Relaxed structures: ZrTi3Si4

In ZrTi3Si4, every Ti atom was replaced by V, Nb or Hf. Each began in the structure of ZrTi3Si4, and the atoms and the lattice relaxed within its symmetry.

ZrHf3Si4 (Pm), held on the lattice of ZrTi3Si4, relaxed in PBE (VASP):
{"group": "Pm", "cell": {"a": 5.099, "b": 3.687, "c": 6.675, "beta": 90.61}, "sites": [["Hf", "1a", 0.8756, 0, 0.1747], ["Hf", "1b", 0.1245, 0.5, 0.8256], ["Hf", "1b", 0.3733, 0.5, 0.3244], ["Si", "1a", 0.1389, 0, 0.5423], ["Si", "1a", 0.3614, 0, 0.0431], ["Si", "1b", 0.638, 0.5, 0.9585], ["Si", "1b", 0.8617, 0.5, 0.4561], ["Zr", "1a", 0.6266, 0, 0.6753]]}
